Computed properties of La2YMoO6 (P1)

This crystal was modelled from Y3MoO6 (R-3) by replacing 66.7% of the Y by La in an ordered pattern.

r2SCAN: meta-GGA DFT, gave the structure
HSE06: hybrid DFT, relaxed for itself

Computing times, on virtual CPUs of a shared Intel Xeon server
Method | k-points | One run
r2SCAN | 3×3×3 | 2.3 min on 4 CPUs
HISS | 3×3×3 | 4 min on 6 CPUs
HSE06 | 3×3×3 | 2.7 min on 6 CPUs
One run is the wall time to compute the 20-atom cell from scratch, at fixed geometry with those k-points, plus any analysis of its bands, orbitals and charges, which differs between methods. Semilocal runs correct the energies, forces and stresses of HISS and HSE06 for a coarse k-mesh, and a single run's time leaves them out.

The HSE06 k-mesh is coarse, which can put its gap about 0.05 eV off. Bulk La2YMoO6 was computed with parallel spins. At its relaxed geometry under PBEsol, one antiparallel start ends about 15 meV per magnetic atom lower, so the moment, gap and stability given are not the ground state's.

The crystal is triclinic (P1). Its primitive cell in POSCAR format:
La2YMoO6
1.0
4.9671 2.8768 3.6777
-4.9441 2.8614 3.6601
-0.0019 -5.7101 3.6483
O La Y Mo
12 4 2 2
Direct
0.4428 0.5818 0.207
0.5718 0.407 0.8057
0.2005 0.448 0.5724
0.8076 0.5713 0.4365
0.5737 0.2014 0.448
0.4144 0.8087 0.5754
0.903 0.0278 0.6963
0.0724 0.9332 0.2967
0.6976 0.9286 0.0339
0.2984 0.0785 0.936
0.0476 0.7049 0.8998
0.9597 0.2979 0.0844
0.2489 0.4263 0.9307
0.7674 0.5833 0.0719
0.9309 0.2389 0.4289
0.4189 0.9371 0.242
0.0689 0.7569 0.5758
0.5724 0.0635 0.7563
0.9988 0.999 0.9933
0.5041 0.5057 0.5087

Property | r2SCAN | HSE06
Band gap (eV) | 1.42 | 2.65
Formation energy (eV/atom) | −3.229 | −3.102
Spin moment per atom (μB) | 0.30 | 0.30
Volume per atom (Å³) | 15.57 | 15.50

In r2SCAN the valence edge is mainly Mo d and O p; the conduction edge is mainly Mo d and La d. PBEsol in a DFT program disagrees on the band gap, giving 0.23 eV. The hybrid HISS in a DFT program disagrees on the band gap, giving 3.59 eV. PBEsol+DMFT in the program w2dynamics has no result, as its self-consistent loop didn't settle.

At 0 K, r2SCAN finds no imaginary vibration at the zone centre. Its r2SCAN energy of mixing from Y3MoO6 and La3MoO6 in the R-3 structure is +11 meV/atom.